Monoclinic CdGePAs from first principles

The starting structure is a calculated one from the Open Quantum Materials Database.

Our DFT code relaxed the cell in HSE06, with our DFT code's soft PAW datasets, plane waves to 420 eV, Gaussian smearing of 0.02 eV. A copy was also relaxed with r2SCAN (our DFT code) and the machine-learned potential SevenNet-0.

Computing times, on virtual CPUs of a shared AMD EPYC server
Method | k-points | One run
HSE06 (our DFT code) | 5×5×5 | 97 s on 4 CPUs
HSE06 (VASP) | 3×3×3 | not given
r2SCAN (our DFT code) | 5×5×5 | 95 s on 1 CPU
GLLB-SC (GPAW) | 5×5×5 | not given
HSEsol (our DFT code) | 3×3×3 | 86 s on 1 CPU
SevenNet-0 | n/a | under 1 s on 1 CPU
One run is the wall time to compute the 8-atom cell from scratch, at fixed geometry with those k-points, plus any analysis of its bands, orbitals and charges, which differs between methods. Semilocal runs correct the energies, forces and stresses of HSE06 (VASP) for a coarse k-mesh, and a single run's time leaves them out.

The formation energy's elemental references include orthorhombic P.

data_CdGePAs
_symmetry_space_group_name_H-M 'Cc'
_symmetry_Int_Tables_number 9
_cell_length_a 8.306
_cell_length_b 8.308
_cell_length_c 6.877
_cell_angle_alpha 90
_cell_angle_beta 126.46
_cell_angle_gamma 90
loop_
_atom_site_label
_atom_site_fract_x
_atom_site_fract_y
_atom_site_fract_z
P1 0.3821 0.1068 0.2491
Ge1 0.4872 0.1204 0.9998
As1 0.3515 0.6382 0.2509
Cd1 0.4999 0.634 0.0003

Property | Method and value
Band gap (eV) | HSE06 gives 1.02, r2SCAN gives 0.65
Formation energy (eV/atom) | HSE06 gives −0.160, r2SCAN gives −0.160, SevenNet-0 gives −0.117
Volume per atom (Å³) | HSE06 gives 23.85, r2SCAN gives 23.80, SevenNet-0 gives 24.68
Bulk modulus (GPa) | SevenNet-0 gives 56
Harmonic-mean electron mass (m_e) | r2SCAN gives 0.057
Harmonic-mean hole mass (m_e) | r2SCAN gives 0.12

In HSE06 the gap is direct; the valence edge is mainly As p and P p; the conduction edge is mainly Ge s, P s, As s and Cd s. LDA in the program VASP disagrees on the band gap, giving 0.09 eV. PBEsol in our DFT code disagrees on the band gap, giving 0.23 eV.

At 0 K, PBEsol in our DFT code finds no imaginary vibration at the zone centre.